Relaxed structures: W2MoAl7Co

In W2MoAl7Co, every W atom was replaced by Nb, Ru or Ta. Each began in the structure of W2MoAl7Co, and the atoms and the lattice relaxed within its symmetry.

W2MoAl7Co (Cm), relaxed in r2SCAN (our DFT code):
{"group": "Cm", "cell": {"a": 9.105, "b": 3.656, "c": 9.773, "beta": 102.51}, "sites": [["Al", "2a", 0.0295, 0.5, 0.8145], ["Al", "2a", 0.1433, 0.5, 0.4635], ["Al", "2a", 0.196, 0, 0.2758], ["Al", "2a", 0.2311, 0.5, 0.0861], ["Al", "2a", 0.2731, 0, 0.8961], ["Al", "2a", 0.3624, 0, 0.5584], ["Al", "2a", 0.4604, 0, 0.1797], ["Co", "2a", 0.2975, 0.5, 0.7185], ["Mo", "2a", 0.0039, 0, 0.0049], ["W", "2a", 0.0817, 0, 0.6437], ["W", "2a", 0.421, 0.5, 0.3589]]}

W2MoAl7Co (Cm), relaxed in PBEsol (our DFT code):
{"group": "Cm", "cell": {"a": 9.099, "b": 3.659, "c": 9.737, "beta": 102.66}, "sites": [["Al", "2a", 0.032, 0.5, 0.8152], ["Al", "2a", 0.1445, 0.5, 0.4641], ["Al", "2a", 0.1964, 0, 0.2752], ["Al", "2a", 0.2318, 0.5, 0.085], ["Al", "2a", 0.2734, 0, 0.8938], ["Al", "2a", 0.3596, 0, 0.5609], ["Al", "2a", 0.4613, 0, 0.1798], ["Co", "2a", 0.2962, 0.5, 0.7186], ["Mo", "2a", 0.0044, 0, 0.0044], ["W", "2a", 0.0778, 0, 0.6411], ["W", "2a", 0.4227, 0.5, 0.3618]]}

W2MoAl7Co (Cm), relaxed in vdW-DF2 (VASP):
{"group": "Cm", "cell": {"a": 9.309, "b": 3.739, "c": 9.913, "beta": 102.32}, "sites": [["Al", "2a", 0.0298, 0.5, 0.8147], ["Al", "2a", 0.1447, 0.5, 0.463], ["Al", "2a", 0.1969, 0, 0.2753], ["Al", "2a", 0.2323, 0.5, 0.0857], ["Al", "2a", 0.2729, 0, 0.8952], ["Al", "2a", 0.3606, 0, 0.56], ["Al", "2a", 0.4612, 0, 0.1803], ["Co", "2a", 0.2962, 0.5, 0.718], ["Mo", "2a", 0.0051, 0, 0.0053], ["W", "2a", 0.0788, 0, 0.6425], ["W", "2a", 0.4216, 0.5, 0.3601]]}

W2MoAl7Co (Cm), relaxed in r2SCAN+rVV10 (our DFT code):
{"group": "Cm", "cell": {"a": 9.089, "b": 3.65, "c": 9.756, "beta": 102.52}, "sites": [["Al", "2a", 0.0295, 0.5, 0.8145], ["Al", "2a", 0.1435, 0.5, 0.4635], ["Al", "2a", 0.1959, 0, 0.2757], ["Al", "2a", 0.231, 0.5, 0.086], ["Al", "2a", 0.2731, 0, 0.896], ["Al", "2a", 0.3622, 0, 0.5584], ["Al", "2a", 0.4604, 0, 0.1797], ["Co", "2a", 0.2977, 0.5, 0.7186], ["Mo", "2a", 0.0039, 0, 0.0048], ["W", "2a", 0.0816, 0, 0.6437], ["W", "2a", 0.421, 0.5, 0.3591]]}

W2MoAl7Co (Cm), relaxed in HSE06 (our DFT code):
{"group": "Cm", "cell": {"a": 9.15, "b": 3.661, "c": 9.685, "beta": 102.41}, "sites": [["Al", "2a", 0.033, 0.5, 0.8159], ["Al", "2a", 0.1431, 0.5, 0.4648], ["Al", "2a", 0.1966, 0, 0.2755], ["Al", "2a", 0.2325, 0.5, 0.0839], ["Al", "2a", 0.2744, 0, 0.8896], ["Al", "2a", 0.3577, 0, 0.5648], ["Al", "2a", 0.4614, 0, 0.179], ["Co", "2a", 0.3009, 0.5, 0.7187], ["Mo", "2a", 0.0063, 0, 0.0064], ["W", "2a", 0.0729, 0, 0.6402], ["W", "2a", 0.4213, 0.5, 0.361]]}

W2MoAl7Co (Cm), relaxed in HISS (our DFT code):
{"group": "Cm", "cell": {"a": 9.137, "b": 3.632, "c": 9.67, "beta": 102.27}, "sites": [["Al", "2a", 0.0304, 0.5, 0.8152], ["Al", "2a", 0.1412, 0.5, 0.4637], ["Al", "2a", 0.1962, 0, 0.276], ["Al", "2a", 0.232, 0.5, 0.0846], ["Al", "2a", 0.2746, 0, 0.8907], ["Al", "2a", 0.36, 0, 0.5636], ["Al", "2a", 0.4608, 0, 0.1791], ["Co", "2a", 0.3028, 0.5, 0.719], ["Mo", "2a", 0.0061, 0, 0.0064], ["W", "2a", 0.0764, 0, 0.6419], ["W", "2a", 0.4195, 0.5, 0.3597]]}

Nb2MoAl7Co (Cm), relaxed in PBEsol (our DFT code):
{"group": "Cm", "cell": {"a": 9.276, "b": 3.68, "c": 9.956, "beta": 104.19}, "sites": [["Al", "2a", 0.0191, 0.5, 0.8177], ["Al", "2a", 0.1544, 0.5, 0.4596], ["Al", "2a", 0.199, 0, 0.2725], ["Al", "2a", 0.2323, 0.5, 0.085], ["Al", "2a", 0.27, 0, 0.9006], ["Al", "2a", 0.3579, 0, 0.5578], ["Al", "2a", 0.4672, 0, 0.1784], ["Co", "2a", 0.2848, 0.5, 0.7178], ["Mo", "2a", 0.0029, 0, 0.0049], ["Nb", "2a", 0.0831, 0, 0.6437], ["Nb", "2a", 0.4292, 0.5, 0.362]]}

Nb2MoAl7Co (Cm), relaxed in vdW-DF2 (VASP):
{"group": "Cm", "cell": {"a": 9.501, "b": 3.764, "c": 10.115, "beta": 103.92}, "sites": [["Al", "2a", 0.0161, 0.5, 0.8169], ["Al", "2a", 0.1554, 0.5, 0.4586], ["Al", "2a", 0.1999, 0, 0.2729], ["Al", "2a", 0.2336, 0.5, 0.0857], ["Al", "2a", 0.2696, 0, 0.9018], ["Al", "2a", 0.3571, 0, 0.557], ["Al", "2a", 0.4684, 0, 0.1791], ["Co", "2a", 0.285, 0.5, 0.7171], ["Mo", "2a", 0.0041, 0, 0.0057], ["Nb", "2a", 0.0823, 0, 0.6439], ["Nb", "2a", 0.4285, 0.5, 0.3613]]}

Nb2MoAl7Co (Cm), relaxed in r2SCAN+rVV10 (our DFT code):
{"group": "Cm", "cell": {"a": 9.256, "b": 3.695, "c": 9.964, "beta": 104.23}, "sites": [["Al", "2a", 0.0168, 0.5, 0.8174], ["Al", "2a", 0.1554, 0.5, 0.4592], ["Al", "2a", 0.1994, 0, 0.2723], ["Al", "2a", 0.2324, 0.5, 0.0853], ["Al", "2a", 0.2694, 0, 0.9021], ["Al", "2a", 0.3577, 0, 0.5563], ["Al", "2a", 0.4678, 0, 0.1782], ["Co", "2a", 0.2853, 0.5, 0.7184], ["Mo", "2a", 0.0028, 0, 0.0051], ["Nb", "2a", 0.0835, 0, 0.6446], ["Nb", "2a", 0.4295, 0.5, 0.361]]}

Nb2MoAl7Co (Cm), relaxed in HSE06 (our DFT code):
{"group": "Cm", "cell": {"a": 9.269, "b": 3.697, "c": 9.934, "beta": 103.97}, "sites": [["Al", "2a", 0.0164, 0.5, 0.8175], ["Al", "2a", 0.1544, 0.5, 0.4596], ["Al", "2a", 0.2004, 0, 0.2731], ["Al", "2a", 0.233, 0.5, 0.0851], ["Al", "2a", 0.2704, 0, 0.9014], ["Al", "2a", 0.3584, 0, 0.5565], ["Al", "2a", 0.469, 0, 0.1784], ["Co", "2a", 0.2816, 0.5, 0.7172], ["Mo", "2a", 0.0037, 0, 0.0053], ["Nb", "2a", 0.0829, 0, 0.6446], ["Nb", "2a", 0.4298, 0.5, 0.3613]]}

Nb2MoAl7Co (Cm), relaxed in HISS (our DFT code):
{"group": "Cm", "cell": {"a": 9.238, "b": 3.686, "c": 9.898, "beta": 103.95}, "sites": [["Al", "2a", 0.0148, 0.5, 0.817], ["Al", "2a", 0.1546, 0.5, 0.4598], ["Al", "2a", 0.2005, 0, 0.2734], ["Al", "2a", 0.233, 0.5, 0.0851], ["Al", "2a", 0.2705, 0, 0.9015], ["Al", "2a", 0.3581, 0, 0.5565], ["Al", "2a", 0.4692, 0, 0.1782], ["Co", "2a", 0.2829, 0.5, 0.7174], ["Mo", "2a", 0.0039, 0, 0.0052], ["Nb", "2a", 0.0828, 0, 0.6446], ["Nb", "2a", 0.4296, 0.5, 0.3613]]}

Ru2MoAl7Co (Cm), spin-polarized, relaxed in PBEsol (our DFT code):
{"group": "Cm", "cell": {"a": 8.916, "b": 3.775, "c": 9.181, "beta": 99.2}, "sites": [["Al", "2a", 0.0553, 0.5, 0.8069], ["Al", "2a", 0.14, 0.5, 0.48], ["Al", "2a", 0.1782, 0, 0.2804], ["Al", "2a", 0.2253, 0.5, 0.0845], ["Al", "2a", 0.2785, 0, 0.886], ["Al", "2a", 0.3603, 0, 0.5573], ["Al", "2a", 0.4525, 0, 0.1886], ["Co", "2a", 0.3263, 0.5, 0.726], ["Mo", "2a", 0.0026, 0, 0.0026], ["Ru", "2a", 0.0849, 0, 0.6441], ["Ru", "2a", 0.396, 0.5, 0.3437]]}

Ru2MoAl7Co (Cm), spin-polarized, relaxed in vdW-DF2 (VASP):
{"group": "Cm", "cell": {"a": 9.141, "b": 3.843, "c": 9.429, "beta": 98.92}, "sites": [["Al", "2a", 0.0547, 0.5, 0.8075], ["Al", "2a", 0.1444, 0.5, 0.4803], ["Al", "2a", 0.1762, 0, 0.2794], ["Al", "2a", 0.2235, 0.5, 0.0834], ["Al", "2a", 0.277, 0, 0.8875], ["Al", "2a", 0.3624, 0, 0.5569], ["Al", "2a", 0.4523, 0, 0.1891], ["Co", "2a", 0.329, 0.5, 0.7281], ["Mo", "2a", 0.0015, 0, 0.0035], ["Ru", "2a", 0.087, 0, 0.6437], ["Ru", "2a", 0.3918, 0.5, 0.3406]]}

Ru2MoAl7Co (Cm), spin-polarized, relaxed in r2SCAN+rVV10 (our DFT code):
{"group": "Cm", "cell": {"a": 8.939, "b": 3.823, "c": 9.079, "beta": 98.6}, "sites": [["Al", "2a", 0.0602, 0.5, 0.8054], ["Al", "2a", 0.1407, 0.5, 0.4809], ["Al", "2a", 0.1748, 0, 0.2815], ["Al", "2a", 0.2256, 0.5, 0.0852], ["Al", "2a", 0.2781, 0, 0.8872], ["Al", "2a", 0.3595, 0, 0.5545], ["Al", "2a", 0.4511, 0, 0.1904], ["Co", "2a", 0.3284, 0.5, 0.7268], ["Mo", "2a", 0.0029, 0, 0.0014], ["Ru", "2a", 0.0862, 0, 0.6438], ["Ru", "2a", 0.3926, 0.5, 0.3428]]}

Ru2MoAl7Co (Cm), spin-polarized, relaxed in HSE06 (our DFT code):
{"group": "Cm", "cell": {"a": 8.988, "b": 3.805, "c": 9.142, "beta": 98.45}, "sites": [["Al", "2a", 0.0603, 0.5, 0.8052], ["Al", "2a", 0.1426, 0.5, 0.4818], ["Al", "2a", 0.1735, 0, 0.2808], ["Al", "2a", 0.2255, 0.5, 0.0853], ["Al", "2a", 0.2763, 0, 0.8895], ["Al", "2a", 0.3616, 0, 0.5514], ["Al", "2a", 0.4503, 0, 0.1913], ["Co", "2a", 0.3292, 0.5, 0.7288], ["Mo", "2a", 0.0031, 0, 0.002], ["Ru", "2a", 0.0874, 0, 0.6447], ["Ru", "2a", 0.3903, 0.5, 0.3393]]}

Ru2MoAl7Co (Cm), spin-polarized, relaxed in HISS (our DFT code):
{"group": "Cm", "cell": {"a": 8.965, "b": 3.789, "c": 9.117, "beta": 98.53}, "sites": [["Al", "2a", 0.0604, 0.5, 0.805], ["Al", "2a", 0.1411, 0.5, 0.4809], ["Al", "2a", 0.1741, 0, 0.2807], ["Al", "2a", 0.2263, 0.5, 0.0856], ["Al", "2a", 0.2762, 0, 0.8902], ["Al", "2a", 0.3611, 0, 0.551], ["Al", "2a", 0.4504, 0, 0.1915], ["Co", "2a", 0.3278, 0.5, 0.7288], ["Mo", "2a", 0.0038, 0, 0.0023], ["Ru", "2a", 0.0872, 0, 0.645], ["Ru", "2a", 0.3915, 0.5, 0.339]]}

Ta2MoAl7Co (Cm), relaxed in r2SCAN (our DFT code):
{"group": "Cm", "cell": {"a": 9.261, "b": 3.701, "c": 9.952, "beta": 104.02}, "sites": [["Al", "2a", 0.0189, 0.5, 0.8174], ["Al", "2a", 0.1539, 0.5, 0.4588], ["Al", "2a", 0.1979, 0, 0.2732], ["Al", "2a", 0.2324, 0.5, 0.0859], ["Al", "2a", 0.2703, 0, 0.9017], ["Al", "2a", 0.3588, 0, 0.5568], ["Al", "2a", 0.4668, 0, 0.178], ["Co", "2a", 0.2858, 0.5, 0.7174], ["Mo", "2a", 0.003, 0, 0.0049], ["Ta", "2a", 0.0845, 0, 0.6437], ["Ta", "2a", 0.4277, 0.5, 0.3621]]}

Ta2MoAl7Co (Cm), relaxed in PBEsol (our DFT code):
{"group": "Cm", "cell": {"a": 9.262, "b": 3.684, "c": 9.939, "beta": 104.02}, "sites": [["Al", "2a", 0.0203, 0.5, 0.8177], ["Al", "2a", 0.1533, 0.5, 0.4592], ["Al", "2a", 0.1975, 0, 0.273], ["Al", "2a", 0.2323, 0.5, 0.0854], ["Al", "2a", 0.2707, 0, 0.9007], ["Al", "2a", 0.3591, 0, 0.558], ["Al", "2a", 0.4664, 0, 0.1781], ["Co", "2a", 0.2855, 0.5, 0.7172], ["Mo", "2a", 0.0029, 0, 0.0046], ["Ta", "2a", 0.0843, 0, 0.6431], ["Ta", "2a", 0.4277, 0.5, 0.363]]}

Ta2MoAl7Co (Cm), relaxed in vdW-DF2 (VASP):
{"group": "Cm", "cell": {"a": 9.486, "b": 3.768, "c": 10.101, "beta": 103.77}, "sites": [["Al", "2a", 0.0172, 0.5, 0.8168], ["Al", "2a", 0.1541, 0.5, 0.4581], ["Al", "2a", 0.1984, 0, 0.2736], ["Al", "2a", 0.2334, 0.5, 0.0861], ["Al", "2a", 0.2703, 0, 0.902], ["Al", "2a", 0.3587, 0, 0.5572], ["Al", "2a", 0.4673, 0, 0.1787], ["Co", "2a", 0.2857, 0.5, 0.7164], ["Mo", "2a", 0.004, 0, 0.0054], ["Ta", "2a", 0.0837, 0, 0.6433], ["Ta", "2a", 0.4271, 0.5, 0.3625]]}

Ta2MoAl7Co (Cm), relaxed in r2SCAN+rVV10 (our DFT code):
{"group": "Cm", "cell": {"a": 9.241, "b": 3.694, "c": 9.936, "beta": 104.03}, "sites": [["Al", "2a", 0.0187, 0.5, 0.8173], ["Al", "2a", 0.1539, 0.5, 0.4589], ["Al", "2a", 0.1978, 0, 0.2732], ["Al", "2a", 0.2324, 0.5, 0.0859], ["Al", "2a", 0.2702, 0, 0.9018], ["Al", "2a", 0.3589, 0, 0.5567], ["Al", "2a", 0.4667, 0, 0.178], ["Co", "2a", 0.2862, 0.5, 0.7176], ["Mo", "2a", 0.0029, 0, 0.0048], ["Ta", "2a", 0.0846, 0, 0.6438], ["Ta", "2a", 0.4278, 0.5, 0.3621]]}

Ta2MoAl7Co (Cm), relaxed in HSE06 (our DFT code):
{"group": "Cm", "cell": {"a": 9.281, "b": 3.693, "c": 9.923, "beta": 103.8}, "sites": [["Al", "2a", 0.0179, 0.5, 0.8176], ["Al", "2a", 0.1532, 0.5, 0.4592], ["Al", "2a", 0.1985, 0, 0.2737], ["Al", "2a", 0.2326, 0.5, 0.0854], ["Al", "2a", 0.2714, 0, 0.9009], ["Al", "2a", 0.3593, 0, 0.5576], ["Al", "2a", 0.4677, 0, 0.1777], ["Co", "2a", 0.2844, 0.5, 0.7168], ["Mo", "2a", 0.0034, 0, 0.0049], ["Ta", "2a", 0.0839, 0, 0.644], ["Ta", "2a", 0.4277, 0.5, 0.3621]]}

Ta2MoAl7Co (Cm), relaxed in HISS (our DFT code):
{"group": "Cm", "cell": {"a": 9.253, "b": 3.677, "c": 9.893, "beta": 103.77}, "sites": [["Al", "2a", 0.0167, 0.5, 0.8171], ["Al", "2a", 0.1532, 0.5, 0.4594], ["Al", "2a", 0.1985, 0, 0.274], ["Al", "2a", 0.2324, 0.5, 0.0854], ["Al", "2a", 0.2716, 0, 0.9009], ["Al", "2a", 0.3591, 0, 0.5577], ["Al", "2a", 0.4676, 0, 0.1775], ["Co", "2a", 0.286, 0.5, 0.717], ["Mo", "2a", 0.0035, 0, 0.0049], ["Ta", "2a", 0.0839, 0, 0.6441], ["Ta", "2a", 0.4275, 0.5, 0.3619]]}
